Relaxed structures from a DFT study of interstitial As in InSb (F-43m)

They can include metastable forms and reference structures, such as a clean host or a free molecule. Learned potentials proposed many of the starting structures, and made any amorphous part.

A periodic cell (AsIn27Sb27, charge -3), relaxed in r2SCAN+rVV10:
55
Lattice="9.7811 0 -9.7811 0 9.7811 -9.7811 9.7811 9.7811 0" pbc="T T T"
Sb 18.063 17.825 -18.039
Sb 11.381 11.378 -17.946
Sb 14.693 14.69 -17.81
In 12.999 9.738 -16.278
In 13.249 16.363 -15.963
In 7.111 9.037 -15.736
Sb 8.17 11.404 -14.67
Sb 11.331 14.584 -14.728
Sb 11.317 8.14 -14.648
Sb 14.602 11.393 -14.629
Sb 17.959 14.569 -14.646
In 7.001 7.165 -13.75
As 14.196 16.81 -13.397
In 9.746 16.214 -13.053
In 12.989 6.502 -13.045
In 3.478 9.604 -13.006
In 12.956 13.057 -12.964
In 9.785 9.855 -12.922
Sb 14.624 14.825 -11.559
Sb 11.351 4.849 -11.421
Sb 14.617 8.127 -11.386
Sb 8.145 8.158 -11.375
Sb 17.863 11.419 -11.422
Sb 8.108 14.59 -11.406
Sb 11.346 17.916 -11.45
Sb 4.87 11.418 -11.345
Sb 11.455 11.375 -11.297
In 16.069 13.059 -9.932
In 9.733 6.495 -9.759
In 12.923 16.205 -9.821
In 6.495 16.263 -9.779
In 13.017 3.321 -9.71
In 6.49 9.738 -9.743
In 9.749 12.986 -9.734
In 13.064 9.772 -9.613
Sb 8.053 4.808 -8.249
Sb 4.797 8.084 -8.174
Sb 11.447 7.948 -8.107
Sb 8.164 11.3 -8.09
Sb 14.861 11.322 -8.069
Sb 11.438 14.56 -8.111
In 9.704 3.234 -6.58
In 6.475 6.446 -6.565
In 13.06 12.859 -6.561
In 9.854 9.653 -6.499
In 6.533 12.958 -6.487
In 9.794 16.166 -6.528
Sb 14.173 9.356 -5.941
Sb 4.811 4.84 -4.914
Sb 8.1 8.072 -4.908
Sb 11.453 11.275 -4.805
In 6.472 3.213 -3.292
In 6.494 9.729 -3.262
In 9.786 12.922 -3.292
In 9.761 9.782 -0.079

A periodic cell (AsIn27Sb27, charge -1), relaxed in r2SCAN+rVV10:
55
Lattice="9.7811 0 -9.7811 0 9.7811 -9.7811 9.7811 9.7811 0" pbc="T T T"
In 16.243 16.217 -19.529
Sb 14.561 14.476 -18.076
Sb 11.308 11.331 -17.981
Sb 17.733 17.899 -17.81
In 13 9.779 -16.336
In 9.891 13.084 -16.266
In 16.248 13.093 -16.262
In 19.371 16.26 -16.19
Sb 15.531 17.312 -15.532
Sb 11.357 8.128 -14.705
Sb 14.639 11.373 -14.675
Sb 8.186 11.515 -14.657
Sb 11.503 14.748 -14.688
Sb 17.785 14.662 -14.466
As 13.63 17.234 -13.428
In 9.761 9.786 -13.079
In 12.99 6.545 -13.019
In 16.279 9.799 -12.996
In 13.053 13.045 -13.04
In 9.866 16.349 -13
In 6.321 6.596 -12.729
Sb 11.362 4.842 -11.451
Sb 14.655 8.13 -11.379
Sb 8.172 8.186 -11.373
Sb 4.996 11.442 -11.432
Sb 11.377 11.42 -11.434
Sb 8.2 14.724 -11.383
Sb 11.492 17.945 -11.353
Sb 18.004 11.301 -11.344
Sb 14.679 14.473 -11.218
In 9.764 6.46 -9.777
In 12.997 9.774 -9.797
In 9.75 13.012 -9.757
In 6.627 3.135 -9.697
In 6.525 9.784 -9.73
In 12.997 16.199 -9.736
In 9.699 19.295 -9.696
Sb 4.857 8.122 -8.167
Sb 11.351 8.168 -8.166
Sb 14.545 11.494 -8.175
Sb 8.158 4.87 -8.094
Sb 8.118 11.433 -8.084
Sb 11.267 14.707 -8.087
In 13.078 6.518 -6.701
In 3.189 3.357 -6.512
In 6.523 6.558 -6.509
In 9.75 9.777 -6.483
In 6.39 0.292 -6.449
Sb 4.868 4.936 -4.88
Sb 11.436 11.399 -4.905
Sb 8.148 8.146 -4.832
In 3.376 0.121 -3.287
In 9.735 12.958 -3.296
In 6.567 3.374 -3.248
In 3.158 3.1 -0.11

A periodic cell (AsIn27Sb27, charge +1), relaxed in r2SCAN+rVV10:
55
Lattice="9.7811 0 -9.7811 0 9.7811 -9.7811 9.7811 9.7811 0" pbc="T T T"
In 9.763 9.841 -19.477
Sb 14.658 14.673 -17.957
Sb 17.911 17.907 -17.955
Sb 11.444 11.432 -17.899
In 13.029 9.758 -16.278
In 9.814 13.056 -16.275
Sb 17.946 14.538 -14.791
Sb 11.389 8.118 -14.692
Sb 14.666 11.387 -14.682
Sb 11.425 14.691 -14.658
Sb 14.683 17.905 -14.716
Sb 8.189 11.436 -14.642
In 6.723 6.448 -13.107
In 9.805 9.759 -13.053
In 13.001 12.988 -13.082
In 16.285 9.771 -13.041
In 19.549 13.032 -13.021
As 13.881 17.122 -12.205
Sb 4.853 11.457 -11.454
Sb 14.636 14.603 -11.45
Sb 11.397 4.889 -11.426
Sb 8.193 8.126 -11.427
Sb 14.645 8.14 -11.436
Sb 11.402 11.387 -11.418
Sb 17.919 11.394 -11.407
Sb 8.125 14.672 -11.421
Sb 11.371 17.9 -11.411
In 6.359 9.639 -9.93
In 13.024 3.276 -9.794
In 9.812 6.525 -9.769
In 13.039 9.767 -9.796
In 9.685 12.953 -9.834
In 6.596 3.276 -9.717
In 3.187 6.437 -9.584
Sb 8.013 11.294 -8.288
Sb 14.678 11.398 -8.174
Sb 8.193 4.926 -8.11
Sb 4.862 8.114 -8.108
Sb 11.42 8.165 -8.146
Sb 11.285 14.54 -8.129
In 9.687 9.76 -6.611
In 6.467 12.954 -6.619
In 6.613 0.068 -6.547
In 6.532 6.524 -6.492
In 13.033 6.502 -6.54
In 13.062 13.029 -6.539
In 9.759 16.281 -6.534
Sb 11.287 11.455 -5.015
Sb 4.876 4.886 -4.909
Sb 8.15 8.164 -4.879
In 3.173 0.186 -3.352
In 6.513 3.279 -3.281
In 3.245 6.503 -3.281
In 9.755 6.496 -3.272
In 6.488 6.516 -0.029

A periodic cell (AsIn27Sb27, charge -2, atomic moments summing to 0.5 μB), relaxed in r2SCAN+rVV10:
55
Lattice="9.7811 0 -9.7811 0 9.7811 -9.7811 9.7811 9.7811 0" pbc="T T T"
In 16.279 16.261 -19.542
Sb 18.096 17.795 -18.022
Sb 11.399 11.358 -17.95
Sb 14.68 14.64 -17.857
In 13.167 16.161 -15.984
In 7.024 9.224 -15.898
Sb 11.367 8.135 -14.658
Sb 8.207 11.426 -14.651
Sb 11.281 14.495 -14.672
Sb 17.926 14.678 -14.706
Sb 14.621 11.398 -14.628
In 6.885 7.267 -13.795
As 14.108 16.817 -13.438
In 19.5 13.041 -13.062
In 13.019 6.519 -13.015
In 9.731 16.207 -13.046
In 13.101 19.392 -12.999
In 9.845 9.85 -12.947
In 12.991 13.033 -12.931
Sb 14.668 14.817 -11.566
Sb 11.374 4.869 -11.409
Sb 14.651 8.141 -11.364
Sb 8.166 8.169 -11.43
Sb 4.864 11.367 -11.399
Sb 17.86 11.444 -11.421
Sb 8.11 14.588 -11.386
Sb 11.308 17.878 -11.4
Sb 11.484 11.36 -11.267
In 16.067 13.046 -9.891
In 13.02 3.26 -9.76
In 9.748 6.507 -9.76
In 6.502 9.73 -9.771
In 12.971 16.196 -9.822
In 9.752 12.977 -9.734
In 13.115 9.768 -9.579
Sb 8.057 4.827 -8.25
Sb 4.826 8.083 -8.181
Sb 11.455 7.986 -8.061
Sb 8.15 11.307 -8.103
Sb 11.499 14.51 -8.127
Sb 14.924 11.286 -7.983
In 9.702 3.223 -6.628
In 6.497 6.464 -6.553
In 9.892 16.151 -6.552
In 3.257 9.738 -6.504
In 9.837 9.697 -6.479
In 13.107 12.858 -6.491
In 6.535 12.967 -6.492
Sb 14.032 9.175 -5.954
Sb 4.847 4.865 -4.885
Sb 8.114 8.086 -4.895
Sb 11.389 11.359 -4.779
In 6.48 3.213 -3.276
In 6.509 9.742 -3.257
In 9.74 9.803 -0.065

A periodic cell (AsIn27Sb27, atomic moments summing to 0.5 μB), relaxed in r2SCAN+rVV10:
55
Lattice="9.7811 0 -9.7811 0 9.7811 -9.7811 9.7811 9.7811 0" pbc="T T T"
In 16.25 16.274 -19.482
Sb 11.355 11.344 -17.968
Sb 14.566 14.586 -17.944
Sb 17.861 17.944 -17.864
In 12.998 9.793 -16.281
In 16.256 13.066 -16.251
In 19.464 16.282 -16.233
Sb 15.603 17.332 -15.608
Sb 11.369 8.137 -14.662
Sb 11.337 14.594 -14.657
Sb 14.648 11.388 -14.64
Sb 8.177 11.486 -14.596
Sb 17.926 14.592 -14.551
As 13.636 17.235 -13.659
In 13.003 6.537 -13.005
In 9.758 9.758 -13.021
In 16.291 9.789 -12.994
In 13.025 13.025 -13.018
In 9.774 16.278 -12.999
In 6.473 6.474 -12.909
Sb 11.392 4.863 -11.399
Sb 14.664 8.133 -11.375
Sb 8.121 8.155 -11.373
Sb 4.935 11.409 -11.411
Sb 11.377 11.401 -11.393
Sb 11.449 17.903 -11.421
Sb 17.971 11.341 -11.349
Sb 14.649 14.58 -11.309
Sb 8.136 14.696 -11.339
In 6.564 3.217 -9.761
In 9.757 6.474 -9.761
In 13.018 9.762 -9.778
In 3.218 12.955 -9.807
In 9.773 19.389 -9.767
In 6.5 9.774 -9.723
In 9.754 13.02 -9.749
In 13.014 16.275 -9.737
Sb 14.564 11.506 -8.19
Sb 8.118 4.885 -8.111
Sb 4.852 8.145 -8.119
Sb 11.368 8.165 -8.138
Sb 8.108 11.428 -8.104
Sb 11.324 14.705 -8.123
In 9.776 3.221 -6.553
In 6.494 0.32 -6.53
In 3.215 3.356 -6.511
In 6.507 6.547 -6.483
In 12.923 6.485 -6.51
In 9.734 9.777 -6.494
Sb 4.869 4.921 -4.858
Sb 11.412 11.418 -4.933
Sb 8.143 8.145 -4.836
In 3.274 0.113 -3.28
In 6.523 3.333 -3.218
In 9.799 12.954 -3.221

A periodic cell (AsIn27Sb27, charge +1), relaxed in r2SCAN+rVV10:
55
Lattice="9.7811 0 -9.7811 0 9.7811 -9.7811 9.7811 9.7811 0" pbc="T T T"
In 9.844 9.804 -19.506
In 13.069 13.071 -19.529
Sb 11.45 11.462 -17.9
Sb 14.708 14.696 -17.898
Sb 18.011 17.983 -17.853
In 13.051 9.819 -16.292
In 9.824 13.07 -16.279
As 14.025 13.986 -15.32
Sb 14.7 11.431 -14.655
Sb 18.036 14.638 -14.705
Sb 14.619 18.035 -14.731
Sb 11.465 8.19 -14.626
Sb 8.184 11.46 -14.644
Sb 11.451 14.692 -14.635
In 15.955 15.97 -13.378
In 9.633 9.64 -13.056
In 9.863 3.302 -12.987
In 13.094 6.551 -13.012
In 6.541 13.073 -13.028
In 16.426 9.838 -12.929
In 9.817 16.394 -12.919
In 12.942 12.936 -12.77
Sb 7.882 7.916 -11.673
Sb 11.462 4.955 -11.366
Sb 14.725 8.183 -11.384
Sb 11.242 11.255 -11.364
Sb 4.929 11.46 -11.379
Sb 8.174 14.695 -11.391
Sb 18.023 11.489 -11.323
Sb 14.63 14.623 -11.303
Sb 11.498 17.983 -11.336
In 9.64 6.551 -9.922
In 6.506 9.642 -9.914
In 13.078 9.81 -9.775
In 9.801 13.062 -9.754
In 6.646 16.398 -9.753
In 6.574 3.296 -9.699
In 3.29 6.543 -9.685
Sb 11.249 8.238 -8.312
Sb 8.197 11.259 -8.308
Sb 8.198 4.949 -8.101
Sb 4.93 8.182 -8.096
Sb 14.683 11.435 -8.135
Sb 11.434 14.668 -8.119
In 12.916 6.777 -6.642
In 6.791 12.952 -6.615
In 6.564 0.071 -6.505
In 3.291 3.274 -6.489
In 6.553 6.549 -6.471
In 0.094 6.552 -6.481
In 9.795 9.817 -6.479
Sb 4.913 4.917 -4.869
Sb 11.432 11.438 -4.871
Sb 8.188 8.177 -4.842
In 3.289 0.069 -3.22

A periodic cell (AsIn27Sb27, charge +1), relaxed in r2SCAN+rVV10:
55
Lattice="9.7811 0 -9.7811 0 9.7811 -9.7811 9.7811 9.7811 0" pbc="T T T"
Sb 11.425 11.343 -18.024
Sb 14.591 14.694 -18.024
Sb 17.845 17.965 -18.026
In 19.453 16.334 -16.412
In 9.957 12.824 -16.139
Sb 11.395 8.097 -14.681
Sb 8.058 11.358 -14.675
Sb 14.672 11.407 -14.716
Sb 11.415 14.724 -14.673
Sb 17.906 14.67 -14.717
Sb 14.646 17.915 -14.703
As 12.147 10.616 -13.932
In 16.291 16.308 -13.089
In 9.537 9.703 -12.97
In 13.111 13.26 -12.978
Sb 11.378 4.875 -11.456
Sb 14.615 8.19 -11.471
Sb 4.859 11.373 -11.452
Sb 17.904 11.425 -11.464
Sb 8.061 14.7 -11.499
Sb 11.365 11.41 -11.412
Sb 11.392 17.916 -11.449
Sb 8.101 8.014 -11.301
Sb 14.782 14.717 -11.312
In 16.222 6.541 -9.863
In 6.497 9.781 -9.812
In 13.013 9.786 -9.805
In 9.65 13.13 -9.809
In 13.003 16.306 -9.802
In 6.611 3.252 -9.711
In 9.804 6.413 -9.702
Sb 5.012 8.01 -8.208
Sb 11.382 8.171 -8.178
Sb 8.123 11.413 -8.183
Sb 14.633 11.433 -8.199
Sb 11.37 14.677 -8.184
Sb 8.303 4.734 -8.013
In 3.343 9.685 -6.756
In 6.498 13.123 -6.65
In 13.012 6.543 -6.57
In 16.226 9.777 -6.575
In 13.001 13.038 -6.56
In 6.611 6.406 -6.51
In 9.761 9.794 -6.547
Sb 4.847 4.88 -4.936
Sb 8.125 8.171 -4.93
Sb 11.393 11.406 -4.922
In 6.442 3.244 -3.303
In 3.261 6.492 -3.266
In 9.736 6.548 -3.297
In 6.502 9.782 -3.292
In 13.011 9.758 -3.303
In 9.76 13.037 -3.309
In 3.225 3.235 -0.079
In 9.74 9.774 -0.079

A periodic cell (AsIn27Sb27, charge -1), relaxed in r2SCAN+rVV10:
55
Lattice="9.7811 0 -9.7811 0 9.7811 -9.7811 9.7811 9.7811 0" pbc="T T T"
Sb 11.43 11.4 -17.967
Sb 17.931 17.884 -17.959
Sb 14.674 14.676 -17.887
In 13.045 9.82 -16.292
In 16.32 13.215 -16.159
Sb 11.387 8.014 -14.787
Sb 11.362 14.78 -14.797
Sb 8.201 11.384 -14.674
Sb 14.714 17.974 -14.685
Sb 17.983 14.717 -14.546
Sb 13.75 10.842 -13.718
In 9.874 9.711 -13.104
In 13.072 13.388 -13.139
In 6.568 6.636 -12.988
In 3.301 9.809 -13.032
In 6.587 13.044 -13.038
In 9.821 16.225 -12.965
Sb 14.905 8.126 -11.521
Sb 11.518 11.408 -11.545
Sb 11.523 4.907 -11.417
Sb 8.235 8.198 -11.373
Sb 4.969 11.391 -11.391
Sb 17.985 11.416 -11.438
Sb 14.727 14.766 -11.381
Sb 11.471 17.905 -11.42
Sb 8.235 14.575 -11.334
In 13.178 9.746 -9.962
In 9.838 6.487 -9.799
In 9.825 12.787 -9.801
In 3.328 13.022 -9.773
In 16.316 13.026 -9.825
In 6.521 16.217 -9.798
In 9.801 19.498 -9.802
In 3.258 6.492 -9.722
In 6.563 9.756 -9.711
Sb 11.497 8.196 -8.284
Sb 8.163 4.878 -8.192
Sb 14.676 11.401 -8.209
Sb 11.365 14.579 -8.215
Sb 4.873 8.116 -8.131
Sb 8.155 11.385 -8.054
In 6.563 0.028 -6.571
In 9.786 3.233 -6.559
In 3.284 3.273 -6.552
In 13.063 6.625 -6.573
In 9.861 9.709 -6.565
In 9.745 16.197 -6.571
In 6.56 6.514 -6.526
As 6.009 10.772 -6.011
Sb 4.938 4.859 -4.905
Sb 8.311 8.024 -4.903
Sb 11.447 11.392 -4.921
In 6.725 9.894 -3.505
In 3.34 6.564 -3.289
In 0.106 3.258 -3.234

A periodic cell (AsIn27Sb27, charge -1), relaxed in r2SCAN+rVV10:
55
Lattice="9.7811 0 -9.7811 0 9.7811 -9.7811 9.7811 9.7811 0" pbc="T T T"
In 19.184 19.176 -19.489
Sb 14.707 14.658 -17.77
Sb 17.762 17.542 -17.782
Sb 10.663 11.08 -17.542
In 12.891 9.887 -16.268
In 16.338 19.505 -16.338
In 9.742 6.343 -16.071
In 16.486 13.185 -16.075
Sb 8.393 11.371 -14.946
Sb 14.645 11.464 -14.701
Sb 11.447 8.105 -14.648
Sb 11.464 14.78 -14.649
Sb 14.845 17.854 -14.62
Sb 18.311 14.358 -14.224
In 6.7 12.847 -13.287
In 6.709 6.37 -13.054
In 3.412 9.689 -13.055
In 9.822 9.78 -13.069
In 16.23 9.761 -13.084
In 13.042 13.059 -13.027
Sb 11.165 5.116 -11.599
Sb 4.877 11.629 -11.577
Sb 8.02 8.333 -11.459
Sb 8.085 14.604 -11.496
Sb 14.634 8.154 -11.373
Sb 11.379 11.456 -11.408
Sb 14.642 14.739 -11.406
Sb 11.339 17.952 -11.424
Sb 17.788 11.283 -11.272
In 13.032 3.817 -9.896
As 2.446 11.159 -9.946
In 9.682 6.762 -9.831
In 13.012 9.837 -9.765
In 6.413 10.029 -9.838
In 9.751 13.103 -9.762
In 12.967 16.346 -9.766
In 16.201 13.056 -9.746
Sb 8.001 5.099 -8.271
Sb 4.741 8.367 -8.234
Sb 11.382 8.226 -8.113
Sb 14.635 11.415 -8.072
Sb 8.125 11.49 -8.106
Sb 11.397 14.682 -8.098
In 9.739 3.674 -6.619
In 6.356 6.709 -6.618
In 13.088 6.646 -6.506
In 9.746 9.862 -6.455
In 3.247 3.309 -6.424
Sb 4.996 4.913 -4.904
Sb 8.106 8.152 -4.914
Sb 11.476 11.361 -4.778
In 3.33 6.513 -3.297
In 9.731 6.524 -3.242
In 0.838 2.346 -2.156
In 6.406 6.372 -0.055

A periodic cell (AsIn64Sb64, charge +1), relaxed in r2SCAN+rVV10:
129
Lattice="-13.0415 0 13.0415 0 13.0415 13.0415 -13.0415 13.0415 0" pbc="T T T"
In -3.254 3.268 0.015
In -13.045 13.126 0.097
In -9.842 9.72 0.2
In -6.505 3.27 3.265
In 0 3.286 3.287
In -3.231 6.521 3.289
In -6.511 9.784 3.307
In -9.783 13.041 3.303
In -16.293 13.053 3.267
Sb -4.884 4.898 4.897
Sb -8.159 8.143 4.894
Sb -11.421 11.394 4.896
Sb -14.664 14.675 4.898
In -3.232 3.288 6.52
In -6.524 6.521 6.521
In -9.784 9.774 6.527
In -3.266 9.777 6.521
In -13.046 13.03 6.521
In -6.521 13.041 6.537
In -19.462 13.129 6.514
In -9.793 16.285 6.515
Sb -8.161 4.894 8.141
Sb -11.418 8.143 8.145
Sb -4.899 8.151 8.148
Sb -14.67 11.394 8.146
Sb -11.416 14.657 8.148
Sb -8.155 11.407 8.153
Sb -17.882 14.719 8.191
Sb -14.651 17.951 8.154
In -9.844 0.197 9.717
In -19.36 9.724 9.724
In -6.518 3.299 9.779
In -16.284 6.496 9.786
In -9.786 6.523 9.776
In -3.272 6.518 9.769
In -13.036 9.774 9.78
In -6.523 9.781 9.782
In -0.04 9.765 9.773
In -16.261 13.044 9.783
In -9.781 13.038 9.783
In -3.262 13.041 9.793
In -13.047 16.287 9.772
In -6.52 16.298 9.793
In -9.802 19.511 9.761
Sb -11.421 4.895 11.401
Sb -14.669 8.143 11.404
Sb -8.157 8.151 11.405
Sb -17.875 11.399 11.406
Sb -11.409 11.406 11.409
Sb -4.896 11.413 11.414
Sb -21.207 14.725 11.396
Sb -14.661 14.671 11.421
Sb -8.148 14.665 11.414
Sb -17.931 17.943 11.414
Sb -11.417 17.901 11.408
Sb -14.698 21.185 11.409
In -19.672 12.936 12.936
In -9.784 3.299 13.045
In -13.042 6.522 13.039
In -6.526 6.531 13.037
In -9.78 9.781 13.04
In -3.269 9.785 13.042
In -13.025 13.042 13.043
In -6.514 13.047 13.048
In -16.356 16.252 13.035
In -9.768 16.299 13.043
In -13.103 19.498 13.003
In -19.469 6.531 13.131
In -16.255 9.785 13.053
Sb -18.022 14.587 14.584
Sb -14.664 4.897 14.678
Sb -17.881 8.195 14.723
Sb -11.415 8.152 14.664
Sb -21.202 11.396 14.729
Sb -14.657 11.424 14.68
Sb -8.148 11.414 14.667
Sb -24.412 14.716 14.721
Sb -11.396 14.674 14.674
Sb -4.884 14.675 14.677
Sb -21.19 17.943 14.672
Sb -14.715 17.884 14.657
Sb -8.142 17.939 14.67
Sb -11.511 21.088 14.716
Sb -17.934 21.197 14.672
Sb -14.67 24.446 14.677
In -9.794 6.519 16.291
In -13.04 9.778 16.298
In -6.522 9.786 16.296
In -16.354 13.044 16.252
In -9.769 13.043 16.301
In -19.572 16.253 16.251
In -13.059 16.285 16.286
In -16.322 19.537 16.285
In -9.778 19.538 16.319
In -13.065 22.814 16.323
Sb -17.925 11.423 17.946
Sb -11.41 11.411 17.913
Sb -21.185 14.669 17.942
Sb -14.713 14.659 17.89
Sb -8.14 14.673 17.936
Sb -17.948 17.885 17.89
Sb -11.431 17.918 17.918
Sb -21.196 21.185 17.906
Sb -14.686 21.16 17.92
Sb -17.924 24.448 17.932
Sb -14.651 8.158 17.952
Sb -24.45 17.95 17.951
In -9.788 9.768 19.524
In -13.1 13.006 19.505
In -16.318 16.285 19.546
In -9.777 16.318 19.538
In -19.604 19.498 19.504
In -16.285 22.814 19.543
In -26.051 19.596 19.593
In -13.044 19.552 19.56
Sb -11.511 14.723 21.093
Sb -17.889 21.086 21.096
Sb -21.186 24.453 21.12
Sb -14.691 11.409 21.192
Sb -17.93 14.672 21.207
Sb -21.197 17.899 21.187
Sb -14.684 17.917 21.172
Sb -24.422 21.224 21.222
In -13.066 16.319 22.828
As -22.02 23.611 23.624
Sb -21.198 21.111 24.447
Sb -14.667 14.671 24.461
Sb -17.932 17.937 24.46
Sb -24.525 24.451 24.456

A periodic cell (AsIn64Sb64, atomic moments summing to 0.5 μB), relaxed in r2SCAN+rVV10:
129
Lattice="-13.0415 0 13.0415 0 13.0415 13.0415 -13.0415 13.0415 0" pbc="T T T"
In -3.195 0.016 3.191
In -6.495 3.297 3.232
In -9.78 6.534 3.254
In -9.784 13.03 3.257
Sb -4.882 4.918 4.879
Sb -8.153 8.162 4.887
Sb -11.422 11.41 4.893
Sb -14.665 14.674 4.881
In -6.425 0.283 6.415
In -9.802 3.327 6.511
In -3.235 3.297 6.492
In -6.516 6.542 6.514
In -0.03 6.473 6.504
In -9.791 9.783 6.523
In -13.054 13.039 6.524
In -6.523 13.029 6.525
In -9.789 16.287 6.523
Sb -8.153 4.923 8.148
Sb -14.686 11.397 8.139
Sb -11.425 8.157 8.154
Sb -4.888 8.163 8.152
Sb -8.16 11.407 8.155
Sb -11.421 14.663 8.156
Sb -17.883 14.774 8.184
Sb -14.675 17.922 8.164
In -9.803 0.052 9.806
In -13.017 3.232 9.791
In -6.514 3.33 9.797
In -9.792 6.536 9.787
In -3.254 6.536 9.778
In -13.057 9.782 9.788
In -6.526 9.784 9.788
In -16.302 13.04 9.756
In -9.792 13.035 9.788
In -3.258 13.032 9.785
In -13.049 16.289 9.793
In -6.525 16.287 9.788
In -9.786 19.535 9.785
In -13.029 22.839 9.824
In -19.567 9.691 9.905
Sb -11.418 4.896 11.412
Sb -14.681 8.134 11.403
Sb -8.159 8.158 11.419
Sb -17.951 11.444 11.404
Sb -11.426 11.412 11.418
Sb -4.896 11.411 11.418
Sb -21.162 14.685 11.39
Sb -14.691 14.664 11.416
Sb -8.161 14.664 11.418
Sb -11.427 17.923 11.422
Sb -17.924 17.974 11.435
Sb -14.678 21.195 11.422
In -9.796 3.233 13.012
In -13.052 6.524 13.047
In -16.316 9.775 13.017
In -9.796 9.783 13.049
In -13.059 13.041 13.05
In -6.528 13.04 13.05
In -16.315 16.303 13.045
In -9.797 16.29 13.044
In -9.826 22.836 13.032
In -6.54 6.532 13.064
In -3.297 9.754 13.051
In -19.58 13.049 13.06
In -6.505 19.511 13.074
In -13.055 19.559 13.052
In -13.099 26.072 13.098
Sb -21.191 17.879 14.642
Sb -14.671 4.88 14.669
Sb -17.933 8.149 14.662
Sb -11.408 8.135 14.674
Sb -21.204 11.396 14.665
Sb -14.673 11.386 14.669
Sb -8.146 11.399 14.678
Sb -24.456 14.658 14.667
Sb -17.933 14.667 14.682
Sb -11.424 14.664 14.681
Sb -4.885 14.676 14.661
Sb -14.683 17.926 14.679
Sb -8.168 17.921 14.674
Sb -17.964 21.192 14.71
Sb -11.427 21.193 14.679
Sb -14.676 24.394 14.674
In -16.286 6.535 16.285
In -19.557 9.783 16.295
In -13.02 9.776 16.311
In -16.296 13.028 16.296
In -9.764 13.041 16.293
In -26.074 16.292 16.294
In -19.564 16.292 16.318
In -13.049 16.303 16.31
In -22.821 19.499 16.26
In -16.316 19.552 16.311
In -13.056 22.794 16.337
In -19.563 22.846 16.358
Sb -14.662 8.149 17.93
Sb -17.928 11.407 17.932
Sb -11.407 11.443 17.945
Sb -21.198 14.656 17.936
Sb -14.681 14.668 17.932
Sb -8.191 14.775 17.874
Sb -24.454 17.912 17.925
Sb -17.952 17.937 17.949
Sb -11.439 17.972 17.921
Sb -21.236 21.145 17.901
Sb -17.874 24.55 17.864
Sb -14.718 21.193 17.961
In -9.903 9.687 19.553
In -16.291 9.781 19.56
In -13.059 13.049 19.577
In -16.32 16.293 19.56
In -19.584 19.576 19.579
In -13.07 19.573 19.576
In -16.37 22.846 19.557
Sb -20.245 23.843 20.237
Sb -14.664 11.4 21.204
Sb -17.936 14.658 21.197
Sb -11.39 14.683 21.163
Sb -21.196 17.912 21.194
Sb -14.648 17.88 21.188
Sb -24.534 21.115 21.222
Sb -17.914 21.15 21.235
As -22.126 23.741 22.125
In -16.269 19.502 22.814
Sb -14.668 14.659 24.456
Sb -17.927 17.913 24.452
Sb -21.225 21.11 24.538
Sb -24.511 24.513 24.513
In -16.297 16.294 26.072
